Relaxed structures from a DFT study of Sc on Hf's site in HfO2 (P21/c)

They can include metastable forms, forms that only their symmetry keeps from distorting, and reference structures, such as a clean host or a free molecule. Many lattices were held, and may come from another functional.

A supercell with the defect (23 Hf, 48 O and 1 Sc atoms, charge -1), relaxed in r2SCAN:
72
Lattice="5.95 -5.1583 -5.2013 5.95 5.1583 -5.2013 9.3195 0 5.1823" pbc="T T T"
Sc 12.802 0.205 -8.878
O 11.185 1.347 -7.888
O 11.688 -1.36 -7.688
O 8.419 0.847 -6.987
O 13.531 0.862 -6.961
Hf 10.166 -0.207 -6.74
Hf 15.221 -0.216 -6.748
Hf 7.274 -2.809 -6.265
Hf 7.26 2.373 -6.28
O 8.993 -1.719 -6.031
O 14.076 -1.733 -6.022
O 8.994 3.425 -6.026
O 10.794 1.24 -5.308
O 15.882 1.253 -5.323
O 11.295 -1.251 -5.097
O 16.373 -1.251 -5.103
O 6.2 -1.245 -5.094
O 6.182 3.888 -5.124
O 8.004 -3.406 -4.402
O 7.999 1.727 -4.391
O 13.085 1.733 -4.386
Hf 9.704 -2.37 -4.138
Hf 14.814 -2.366 -4.131
Hf 9.721 2.805 -4.123
Hf 14.809 2.797 -4.137
Hf 6.836 0.216 -3.69
Hf 11.921 0.215 -3.692
Hf 17.012 0.217 -3.696
O 13.646 -0.854 -3.431
O 8.565 -0.84 -3.424
O 18.728 -0.849 -3.447
O 8.593 4.294 -3.41
O 10.367 -3.825 -2.722
O 5.271 1.316 -2.722
O 10.358 1.333 -2.717
O 15.44 1.334 -2.726
O 5.786 -1.329 -2.499
O 10.858 -1.326 -2.497
O 15.941 -1.333 -2.506
O 10.887 3.827 -2.498
O 12.664 -4.303 -1.799
O 2.491 0.847 -1.792
O 7.571 0.858 -1.794
O 12.66 0.854 -1.799
Hf 4.21 -0.225 -1.529
Hf 9.291 -0.214 -1.53
Hf 14.381 -0.221 -1.533
Hf 6.405 -2.815 -1.101
Hf 11.498 -2.797 -1.095
Hf 6.398 2.367 -1.092
Hf 11.5 2.369 -1.092
O 8.126 -1.719 -0.824
O 13.21 -1.719 -0.832
O 13.206 3.444 -0.832
O 14.99 -3.882 -0.16
O 4.843 1.247 -0.122
O 9.931 1.249 -0.124
O 15.017 1.243 -0.13
O 5.34 -1.248 0.1
O 10.43 -1.246 0.093
O 12.226 -3.431 0.799
O 7.142 1.723 0.809
O 12.238 1.725 0.796
Hf 13.973 -2.393 1.063
Hf 13.968 2.813 1.06
Hf 5.979 0.212 1.513
Hf 11.082 0.213 1.499
O 12.798 -0.865 1.764
O 7.705 -0.85 1.773
O 9.513 1.322 2.465
O 10.008 -1.33 2.682
Hf 8.447 -0.211 3.677

A supercell with the defect (47 Hf, 96 O and 1 Sc atoms, charge -1), relaxed in r2SCAN:
144
Lattice="-4.2297 10.3166 -5.1886 -4.2297 -10.3166 -5.1886 -6.8102 0 10.3962" pbc="T T T"
Sc -7.559 0.204 -8.852
O -8.674 -1.363 -7.661
O -6.839 -4.306 -6.97
O -6.83 0.859 -6.931
Hf -10.189 -0.209 -6.713
Hf -8.008 -2.794 -6.272
Hf -8.003 2.346 -6.278
O -6.283 -1.736 -5.998
O -6.281 3.436 -6.002
O -4.512 -9.04 -5.327
O -4.479 -3.906 -5.298
O -9.57 1.246 -5.277
O -4.472 1.252 -5.295
O -4.48 6.398 -5.298
O -9.068 -1.249 -5.069
O -7.27 -3.433 -4.365
O -7.277 1.735 -4.358
O -7.268 6.885 -4.371
Hf -5.526 -7.549 -4.103
Hf -10.635 -2.363 -4.106
Hf -5.549 -2.363 -4.11
Hf -5.549 2.79 -4.112
Hf -5.533 7.968 -4.109
Hf -8.423 -4.949 -3.666
Hf -3.343 -4.941 -3.674
Hf -8.435 0.218 -3.665
Hf -3.341 0.214 -3.674
Hf -8.428 5.376 -3.671
Hf -3.342 5.372 -3.676
O -6.706 -6.019 -3.403
O -11.796 -0.852 -3.4
O -6.713 -0.85 -3.405
O -6.71 4.306 -3.406
O -4.946 -8.97 -2.669
O -9.994 -3.83 -2.697
O -4.91 -3.828 -2.702
O -10 1.332 -2.688
O -4.913 1.326 -2.702
O -4.909 6.47 -2.708
O -4.398 -6.482 -2.486
O -9.502 -1.331 -2.475
O -4.416 -1.331 -2.483
O -9.5 3.828 -2.477
O -4.413 3.821 -2.484
O -7.697 -4.311 -1.769
O -2.609 -4.301 -1.779
O -12.785 0.848 -1.77
O -7.703 0.849 -1.766
O -2.615 0.851 -1.78
O -7.698 6.008 -1.772
Hf -5.971 -5.38 -1.515
Hf -11.069 -0.218 -1.501
Hf -5.978 -0.214 -1.511
Hf -5.974 4.942 -1.514
Hf -8.864 -2.799 -1.07
Hf -3.771 -2.793 -1.073
Hf -8.866 2.366 -1.065
Hf -3.767 2.363 -1.074
Hf -8.856 7.524 -1.068
O -7.139 -6.888 -0.808
O -12.226 -1.734 -0.805
O -7.141 -1.731 -0.811
O -2.071 -1.713 -0.812
O -7.141 3.429 -0.809
O -2.06 3.439 -0.812
O -7.14 8.59 -0.807
O -10.421 -3.918 -0.1
O -5.341 -3.908 -0.104
O -10.426 1.246 -0.095
O -5.342 1.25 -0.105
O -10.427 6.409 -0.096
O -5.338 6.407 -0.107
O -9.93 -6.412 0.124
O -4.844 -6.404 0.113
O -9.928 -1.251 0.12
O -4.848 -1.247 0.114
O -9.928 3.91 0.119
O -4.844 3.911 0.115
O -8.127 -8.586 0.826
O -13.218 -3.437 0.829
O -8.13 -3.43 0.827
O -8.129 1.728 0.827
O -3.046 1.731 0.822
O -13.219 1.756 0.822
O -8.128 6.883 0.826
Hf -6.403 -7.521 1.087
Hf -11.502 -2.355 1.101
Hf -6.408 -2.365 1.086
Hf -11.519 2.786 1.089
Hf -6.408 2.794 1.086
Hf -9.295 -4.945 1.531
Hf -9.296 0.213 1.532
Hf -4.201 0.216 1.522
Hf -9.297 5.372 1.532
O -7.567 -6.005 1.786
O -12.624 -0.862 1.808
O -2.491 -0.852 1.78
O -7.566 -0.848 1.786
O -12.653 4.324 1.792
O -7.571 4.307 1.788
O -10.859 -3.828 2.503
O -5.765 -3.827 2.492
O -10.85 1.334 2.503
O -5.771 1.331 2.492
O -10.858 6.496 2.502
O -10.362 -6.488 2.721
O -10.33 -1.331 2.722
O -5.273 -1.332 2.711
O -10.361 3.832 2.724
O -5.272 3.827 2.713
O -10.355 8.991 2.707
O -8.557 -4.302 3.422
O -3.479 0.844 3.42
O -8.552 0.856 3.422
O -8.56 6.009 3.423
Hf -11.928 -5.378 3.695
Hf -6.835 -5.372 3.685
Hf -11.95 -0.214 3.675
Hf -6.835 -0.215 3.682
Hf -11.928 4.942 3.692
Hf -6.841 4.944 3.684
Hf -9.723 -7.967 4.147
Hf -9.724 -2.789 4.125
Hf -9.725 2.362 4.126
Hf -4.629 2.362 4.118
Hf -9.732 7.535 4.132
O -7.995 -6.88 4.376
O -7.996 -1.725 4.387
O -7.999 3.43 4.389
O -6.195 1.248 5.089
O -10.793 -6.398 5.316
O -10.794 -1.25 5.317
O -5.698 -1.249 5.306
O -10.788 3.905 5.317
O -10.812 9.044 5.285
O -8.989 -3.425 6.021
O -8.983 1.723 6.02
Hf -7.267 -2.359 6.283
Hf -7.263 2.792 6.286
Hf -5.06 0.216 6.715
O -8.431 -0.853 6.987
O -8.431 4.301 6.987
O -6.623 1.325 7.681
Hf -7.688 -0.211 8.894

A supercell with the defect (23 Hf, 48 O and 1 Sc atoms, charge -1), relaxed in HSE06:
72
Lattice="5.9533 -5.1465 -5.1997 5.9533 5.1465 -5.1997 9.3196 0 5.1751" pbc="T T T"
Sc 12.813 0.203 -8.873
O 11.2 1.34 -7.888
O 11.685 -1.357 -7.684
O 8.432 0.86 -6.999
O 13.548 0.875 -6.976
Hf 10.169 -0.206 -6.741
Hf 15.226 -0.215 -6.749
Hf 7.279 -2.803 -6.262
Hf 7.265 2.368 -6.275
O 8.987 -1.701 -6.015
O 14.072 -1.715 -6.007
O 8.988 3.431 -6.01
O 10.807 1.239 -5.31
O 15.895 1.252 -5.326
O 11.291 -1.25 -5.095
O 6.196 -1.244 -5.09
O 16.371 -1.25 -5.103
O 6.178 3.879 -5.12
O 8.016 -3.415 -4.417
O 8.011 1.709 -4.405
O 13.098 1.714 -4.401
Hf 9.704 -2.366 -4.14
Hf 14.816 -2.361 -4.135
Hf 9.723 2.798 -4.124
Hf 14.812 2.791 -4.141
Hf 6.84 0.215 -3.687
Hf 11.926 0.214 -3.692
Hf 17.018 0.217 -3.697
O 8.558 -0.853 -3.41
O 13.641 -0.866 -3.418
O 18.724 -0.861 -3.436
O 8.587 4.269 -3.396
O 10.378 -3.819 -2.726
O 5.28 1.311 -2.723
O 10.368 1.328 -2.72
O 15.451 1.329 -2.731
O 5.78 -1.325 -2.496
O 10.853 -1.321 -2.497
O 15.937 -1.328 -2.508
O 10.882 3.82 -2.498
O 12.675 -4.279 -1.816
O 2.501 0.858 -1.806
O 7.582 0.869 -1.809
O 12.671 0.865 -1.815
Hf 4.209 -0.225 -1.53
Hf 9.292 -0.214 -1.534
Hf 14.382 -0.221 -1.538
Hf 6.41 -2.809 -1.101
Hf 11.502 -2.79 -1.096
Hf 6.401 2.362 -1.092
Hf 11.505 2.363 -1.093
O 8.119 -1.702 -0.812
O 13.204 -1.702 -0.821
O 13.2 3.45 -0.822
O 15 -3.87 -0.169
O 4.852 1.246 -0.125
O 9.941 1.248 -0.129
O 15.027 1.241 -0.137
O 5.333 -1.247 0.1
O 10.424 -1.246 0.091
O 12.237 -3.437 0.781
O 7.152 1.705 0.792
O 12.249 1.708 0.778
Hf 13.974 -2.389 1.056
Hf 13.968 2.806 1.053
Hf 5.981 0.212 1.512
Hf 11.085 0.212 1.496
O 7.696 -0.862 1.784
O 12.791 -0.877 1.772
O 9.522 1.317 2.457
O 10.001 -1.325 2.678
Hf 8.445 -0.21 3.67

A supercell with the defect (23 Hf, 48 O and 1 Sc atoms, charge -1), relaxed in PBEsol:
72
Lattice="5.9388 -5.1564 -5.1834 5.9388 5.1564 -5.1834 9.2859 0 5.1461" pbc="T T T"
Sc 12.772 0.213 -8.85
O 11.159 1.345 -7.858
O 11.67 -1.36 -7.673
O 8.395 0.829 -6.947
O 13.489 0.841 -6.929
Hf 10.151 -0.213 -6.72
Hf 15.189 -0.221 -6.734
Hf 7.241 2.366 -6.256
Hf 7.254 -2.814 -6.243
O 14.051 -1.752 -6.026
O 8.982 -1.738 -6.027
O 8.983 3.406 -6.023
O 10.762 1.238 -5.287
O 15.835 1.25 -5.307
O 6.194 -1.242 -5.086
O 11.272 -1.248 -5.094
O 16.336 -1.247 -5.107
O 6.178 3.892 -5.11
O 7.974 -3.391 -4.371
O 7.972 1.744 -4.362
O 13.043 1.749 -4.365
Hf 9.684 -2.365 -4.129
Hf 14.78 -2.36 -4.13
Hf 9.702 2.811 -4.115
Hf 14.775 2.801 -4.136
Hf 6.815 0.221 -3.679
Hf 11.885 0.22 -3.687
Hf 16.961 0.222 -3.697
O 18.685 -0.833 -3.467
O 8.552 -0.822 -3.433
O 13.619 -0.835 -3.446
O 8.577 4.315 -3.423
O 10.334 -3.822 -2.712
O 5.252 1.318 -2.705
O 10.324 1.335 -2.707
O 15.392 1.335 -2.722
O 5.777 -1.332 -2.503
O 10.834 -1.329 -2.508
O 15.903 -1.335 -2.521
O 10.861 3.823 -2.508
O 12.62 -4.32 -1.788
O 2.477 0.828 -1.77
O 7.542 0.838 -1.777
O 12.616 0.836 -1.789
Hf 4.205 -0.23 -1.527
Hf 9.271 -0.22 -1.534
Hf 14.345 -0.227 -1.543
Hf 6.382 -2.82 -1.103
Hf 11.46 -2.802 -1.102
Hf 6.375 2.361 -1.093
Hf 11.462 2.362 -1.099
O 13.181 -1.737 -0.86
O 13.177 3.424 -0.86
O 8.112 -1.738 -0.846
O 14.943 -3.885 -0.166
O 4.823 1.244 -0.117
O 9.896 1.246 -0.125
O 14.967 1.24 -0.138
O 5.331 -1.246 0.084
O 10.405 -1.244 0.072
O 12.181 -3.412 0.797
O 7.11 1.742 0.814
O 12.193 1.742 0.793
Hf 13.937 -2.387 1.041
Hf 13.932 2.817 1.038
Hf 5.954 0.218 1.5
Hf 11.042 0.219 1.48
O 7.688 -0.831 1.74
O 12.766 -0.847 1.724
O 9.476 1.324 2.451
O 9.981 -1.332 2.649
Hf 8.424 -0.216 3.65
